Relaxed structures: CaZr5N6

Films of CaZr5N6 with (010) faces were cut to different thicknesses. Each has the bulk's composition, and bare surfaces. Indices refer to the conventional cell of the ordered crystal (C2/m). On the cubic axes of the simpler crystal in which Ca and Zr aren't told apart, (010) is of the type {110}. The in-plane lattice was held at the bulk's, and all atoms relaxed.

CaZr5N6 (C2/m), relaxed in PBEsol:
{"group": "C2/m", "cell": {"a": 5.614, "b": 9.715, "c": 5.617, "beta": 109.47}, "sites": [["Ca", "2a", 0, 0, 0], ["N", "4i", 0.2425, 0.5, 0.2528], ["N", "8j", 0.2426, 0.3291, 0.7415], ["Zr", "2d", 0, 0.5, 0.5], ["Zr", "4g", 0, 0.3341, 0], ["Zr", "4h", 0, 0.1637, 0.5]]}

The (010) surface of CaZr5N6 (C2/m), 4.9 Å film, relaxed in r2SCAN:
12
Lattice="5.6607 0.002 0 -1.8895 5.3317 0 0 0 16.3246" pbc="T T F"
N 3.721 1.261 6.552
N 0.05 4.073 6.552
Zr 0 0 6.671
Zr 1.886 2.667 6.67
Zr 2.83 0.001 8.162
N 0.99 1.3 8.162
Ca -0.945 2.666 8.162
N 2.781 4.034 8.162
Zr 0 0 9.654
Zr 1.886 2.667 9.654
N 3.721 1.261 9.773
N 0.05 4.073 9.773

The (010) surface of CaZr5N6 (C2/m), 4.9 Å film, relaxed in PBEsol:
12
Lattice="5.6174 0.003 0 -1.8741 5.2919 0 0 0 16.3246" pbc="T T F"
N 3.694 1.254 6.554
N 0.049 4.041 6.554
Zr 0 0 6.679
Zr 1.872 2.647 6.679
Zr 2.809 0.002 8.162
N 0.979 1.293 8.162
Ca -0.937 2.646 8.162
N 2.764 4.002 8.162
Zr 0 0 9.646
Zr 1.872 2.647 9.646
N 3.694 1.254 9.771
N 0.049 4.041 9.771

The (010) surface of CaZr5N6 (C2/m), 9.7 Å film, relaxed in r2SCAN:
24
Lattice="5.6607 0.002 0 -1.8895 5.3317 0 0 0 21.1834" pbc="T T F"
Zr 0 0 6.631
N 3.72 1.259 6.557
Zr 1.886 2.667 6.628
N 0.051 4.075 6.557
Zr 2.83 0.001 8.007
N 0.993 1.292 8.116
Ca -0.945 2.666 8.094
N 2.779 4.042 8.116
Zr 1.886 2.667 9.746
Zr 0 0 9.754
N 3.748 1.295 9.844
N 0.023 4.038 9.844
N 0.968 1.373 11.34
N 2.804 3.961 11.34
Zr 2.83 0.001 11.437
Zr -0.945 2.666 11.429
Ca 0 0 13.09
N 3.723 1.376 13.067
N 0.048 3.958 13.067
Zr 1.886 2.667 13.176
Zr 2.83 0.001 14.555
N 0.996 1.409 14.626
Zr -0.945 2.666 14.553
N 2.775 3.924 14.626

The (010) surface of CaZr5N6 (C2/m), 9.7 Å film, relaxed in PBEsol:
24
Lattice="5.6174 0.003 0 -1.8741 5.2919 0 0 0 21.1834" pbc="T T F"
N 3.694 1.252 6.574
N 0.05 4.043 6.574
Zr 0 0 6.666
Zr 1.872 2.647 6.663
Zr 2.809 0.002 8.049
N 0.979 1.287 8.128
Ca -0.937 2.646 8.116
N 2.764 4.008 8.128
Zr 1.872 2.647 9.75
Zr 0 0 9.762
N 3.719 1.287 9.841
N 0.024 4.008 9.841
N 0.961 1.362 11.342
N 2.782 3.933 11.342
Zr 2.809 0.002 11.434
Zr -0.937 2.646 11.421
Ca 0 0 13.067
N 3.701 1.362 13.056
Zr 1.872 2.647 13.135
N 0.042 3.933 13.056
Zr 2.809 0.002 14.52
Zr -0.937 2.646 14.517
N 0.987 1.397 14.609
N 2.757 3.898 14.609

The (010) surface of CaZr5N6 (C2/m), 14.6 Å film, relaxed in r2SCAN:
36
Lattice="5.6607 0.002 0 -1.8895 5.3317 0 0 0 26.0422" pbc="T T F"
N 3.721 1.261 6.543
N 0.05 4.073 6.543
Zr 0 0 6.634
Zr 1.886 2.667 6.628
Zr 2.83 0.001 7.989
N 0.99 1.296 8.08
Ca -0.945 2.666 8.077
N 2.781 4.037 8.08
Zr 0 0 9.741
Zr 1.886 2.667 9.724
N 3.746 1.302 9.834
N 0.025 4.032 9.834
N 0.976 1.381 11.348
N 2.795 3.953 11.348
Zr 2.83 0.001 11.4
Zr -0.945 2.666 11.393
Ca 0 0 13.021
N 3.737 1.375 13.021
Zr 1.886 2.667 13.021
N 0.035 3.959 13.021
Zr 2.83 0.001 14.642
Zr -0.945 2.666 14.65
N 0.976 1.381 14.694
N 2.795 3.953 14.694
N 3.746 1.302 16.208
N 0.025 4.032 16.208
Zr 0 0 16.301
Zr 1.886 2.667 16.318
N 0.99 1.296 17.963
Ca -0.945 2.666 17.965
N 2.781 4.037 17.963
Zr 2.83 0.001 18.054
Zr 0 0 19.408
Zr 1.886 2.667 19.414
N 3.721 1.261 19.499
N 0.05 4.073 19.499

The (010) surface of CaZr5N6 (C2/m), 14.6 Å film, relaxed in PBEsol:
36
Lattice="5.6174 0.003 0 -1.8741 5.2919 0 0 0 26.0422" pbc="T T F"
N 3.695 1.254 6.583
N 0.048 4.041 6.583
Zr 0 0 6.686
Zr 1.872 2.647 6.681
Zr 2.809 0.002 8.05
N 0.978 1.291 8.113
Ca -0.937 2.646 8.119
N 2.766 4.004 8.113
Zr 0 0 9.773
Zr 1.872 2.647 9.754
N 3.718 1.294 9.851
N 0.025 4.001 9.851
Zr 2.809 0.002 11.412
N 0.968 1.367 11.364
Zr -0.937 2.646 11.4
N 2.776 3.928 11.364
Ca 0 0 13.021
N 3.71 1.364 13.021
Zr 1.872 2.647 13.021
N 0.033 3.931 13.021
Zr 2.809 0.002 14.631
Zr -0.937 2.646 14.642
N 0.968 1.367 14.679
N 2.776 3.928 14.679
N 3.718 1.294 16.191
N 0.025 4.001 16.191
Zr 0 0 16.269
Zr 1.872 2.647 16.288
N 0.978 1.291 17.929
Ca -0.937 2.646 17.923
N 2.766 4.004 17.929
Zr 2.809 0.002 17.992
Zr 0 0 19.357
Zr 1.872 2.647 19.361
N 3.695 1.254 19.46
N 0.048 4.041 19.46
